Relaxed structures: Ta2W5

In Ta2W5, one W atom in 20 (next to 4 Ta and 4 W) was replaced by Mo or Hf. All runs used one cell of 28 atoms, in which the atoms and the lattice relaxed.

Mo substituting for W (next to 4 Ta and 4 W) in Ta2W5 (R-3m), 1 in 20, relaxed in r2SCAN:
{"group": "R3m", "cell": {"a": 9.042, "c": 19.428}, "sites": [["Mo", "3a", 0, 0, 0.5691], ["Ta", "3a", 0, 0, 0.286], ["Ta", "3a", 0, 0, 0.7138], ["Ta", "9b", 0, 0.5, 0.714], ["Ta", "9b", 0.0006, 0.5003, 0.2859], ["W", "3a", 0, 0, 0.1413], ["W", "3a", 0, 0, 0.4313], ["W", "3a", 0, 0, 0.8587], ["W", "3a", 0, 0, 0.9999], ["W", "9b", 0, 0.5, 0.431], ["W", "9b", 0.0004, 0.5002, 0.0001], ["W", "9b", 0.1667, 0.3334, 0.9023], ["W", "9b", 0.1668, 0.3335, 0.1921], ["W", "9b", 0.1668, 0.3336, 0.4746]]}

Mo substituting for W (next to 4 Ta and 4 W) in Ta2W5 (R-3m), 1 in 20, relaxed in PBEsol:
{"group": "R3m", "cell": {"a": 8.999, "c": 19.331}, "sites": [["Mo", "3a", 0, 0, 0.0692], ["Ta", "3a", 0, 0, 0.2139], ["Ta", "3a", 0, 0, 0.7859], ["Ta", "9b", 0, 0.5, 0.2141], ["Ta", "9b", 0.0007, 0.5003, 0.7858], ["W", "3a", 0, 0, 0.3586], ["W", "3a", 0, 0, 0.4999], ["W", "3a", 0, 0, 0.6415], ["W", "3a", 0, 0, 0.9312], ["W", "9b", 0, 0.5, 0.9308], ["W", "9b", 0.0004, 0.5002, 0.5001], ["W", "9b", 0.1667, 0.3334, 0.4025], ["W", "9b", 0.1668, 0.3335, 0.9747], ["W", "9b", 0.1668, 0.3336, 0.6919]]}

Mo substituting for W (next to 4 Ta and 4 W) in Ta2W5 (R-3m), 1 in 20, relaxed in HSE06:
{"group": "R3m", "cell": {"a": 9.017, "c": 19.444}, "sites": [["Mo", "3a", 0, 0, 0.0689], ["Ta", "3a", 0, 0, 0.2137], ["Ta", "3a", 0, 0, 0.786], ["Ta", "9b", 0.0009, 0.5004, 0.7859], ["Ta", "9b", 0.1667, 0.3333, 0.5473], ["W", "3a", 0, 0, 0.359], ["W", "3a", 0, 0, 0.4999], ["W", "3a", 0, 0, 0.6411], ["W", "3a", 0, 0, 0.9317], ["W", "9b", 0.0005, 0.5002, 0.5001], ["W", "9b", 0.1667, 0.3333, 0.2646], ["W", "9b", 0.1667, 0.3334, 0.402], ["W", "9b", 0.1668, 0.3336, 0.9744], ["W", "9b", 0.1669, 0.3338, 0.6923]]}

Mo substituting for W (next to 4 Ta and 4 W) in Ta2W5 (R-3m), 1 in 20, relaxed in HISS:
{"group": "R3m", "cell": {"a": 8.968, "c": 19.579}, "sites": [["Mo", "3a", 0, 0, 0.5686], ["Ta", "3a", 0, 0, 0.2861], ["Ta", "3a", 0, 0, 0.7135], ["Ta", "9b", 0, 0.5, 0.7138], ["Ta", "9b", 0.001, 0.5005, 0.286], ["W", "3a", 0, 0, 0.1408], ["W", "3a", 0, 0, 0.4321], ["W", "3a", 0, 0, 0.8592], ["W", "3a", 0, 0, 0.9999], ["W", "9b", 0.0006, 0.5003, 0.0002], ["W", "9b", 0.1667, 0.3334, 0.9017], ["W", "9b", 0.1667, 0.3334, 0.7649], ["W", "9b", 0.1669, 0.3337, 0.4741], ["W", "9b", 0.167, 0.334, 0.1926]]}

Hf substituting for W (next to 4 Ta and 4 W) in Ta2W5 (R-3m), 1 in 20, relaxed in r2SCAN:
{"group": "R3m", "cell": {"a": 9.065, "c": 19.517}, "sites": [["Hf", "3a", 0, 0, 0.0682], ["Ta", "3a", 0, 0, 0.2161], ["Ta", "3a", 0, 0, 0.7871], ["Ta", "9b", 0.0002, 0.5001, 0.2143], ["Ta", "9b", 0.1692, 0.3384, 0.1201], ["W", "3a", 0, 0, 0.3585], ["W", "3a", 0, 0, 0.5004], ["W", "3a", 0, 0, 0.6418], ["W", "3a", 0, 0, 0.9284], ["W", "9b", 0.0003, 0.5002, 0.0689], ["W", "9b", 0.001, 0.5005, 0.6413], ["W", "9b", 0.001, 0.5005, 0.931], ["W", "9b", 0.0064, 0.5032, 0.3581], ["W", "9b", 0.1671, 0.3343, 0.8328]]}

Hf substituting for W (next to 4 Ta and 4 W) in Ta2W5 (R-3m), 1 in 20, relaxed in PBEsol:
{"group": "R3m", "cell": {"a": 9.02, "c": 19.395}, "sites": [["Hf", "3a", 0, 0, 0.5687], ["Ta", "3a", 0, 0, 0.2868], ["Ta", "3a", 0, 0, 0.716], ["Ta", "9b", 0.0002, 0.5001, 0.7144], ["Ta", "9b", 0.1689, 0.3379, 0.6199], ["W", "3a", 0, 0, 0.0002], ["W", "3a", 0, 0, 0.1418], ["W", "3a", 0, 0, 0.4287], ["W", "3a", 0, 0, 0.8581], ["W", "9b", 0.0002, 0.5001, 0.5691], ["W", "9b", 0.0006, 0.5003, 0.1414], ["W", "9b", 0.0007, 0.5004, 0.4307], ["W", "9b", 0.0056, 0.5028, 0.858], ["W", "9b", 0.1669, 0.3338, 0.333]]}

Hf substituting for W (next to 4 Ta and 4 W) in Ta2W5 (R-3m), 1 in 20, relaxed in HSE06:
{"group": "R3m", "cell": {"a": 9.053, "c": 19.498}, "sites": [["Hf", "3a", 0, 0, 0.5678], ["Ta", "3a", 0, 0, 0.2873], ["Ta", "3a", 0, 0, 0.7161], ["Ta", "9b", 0.0003, 0.5002, 0.7143], ["Ta", "9b", 0.1694, 0.3389, 0.6202], ["W", "3a", 0, 0, 0.0005], ["W", "3a", 0, 0, 0.1417], ["W", "3a", 0, 0, 0.4282], ["W", "3a", 0, 0, 0.8589], ["W", "9b", 0.0005, 0.5002, 0.5687], ["W", "9b", 0.0013, 0.5006, 0.1411], ["W", "9b", 0.0013, 0.5007, 0.4312], ["W", "9b", 0.0071, 0.5035, 0.8583], ["W", "9b", 0.1673, 0.3346, 0.3326]]}

Hf substituting for W (next to 4 Ta and 4 W) in Ta2W5 (R-3m), 1 in 20, relaxed in HISS:
{"group": "R3m", "cell": {"a": 9.029, "c": 19.503}, "sites": [["Hf", "3a", 0, 0, 0.0676], ["Ta", "3a", 0, 0, 0.2162], ["Ta", "3a", 0, 0, 0.7874], ["Ta", "9b", 0.0005, 0.5002, 0.2142], ["Ta", "9b", 0.1696, 0.3392, 0.1203], ["W", "3a", 0, 0, 0.3591], ["W", "3a", 0, 0, 0.5007], ["W", "3a", 0, 0, 0.6417], ["W", "3a", 0, 0, 0.9281], ["W", "9b", 0.0007, 0.5003, 0.0685], ["W", "9b", 0.0016, 0.5008, 0.9315], ["W", "9b", 0.0017, 0.5009, 0.641], ["W", "9b", 0.0076, 0.5038, 0.3584], ["W", "9b", 0.1675, 0.335, 0.8325]]}
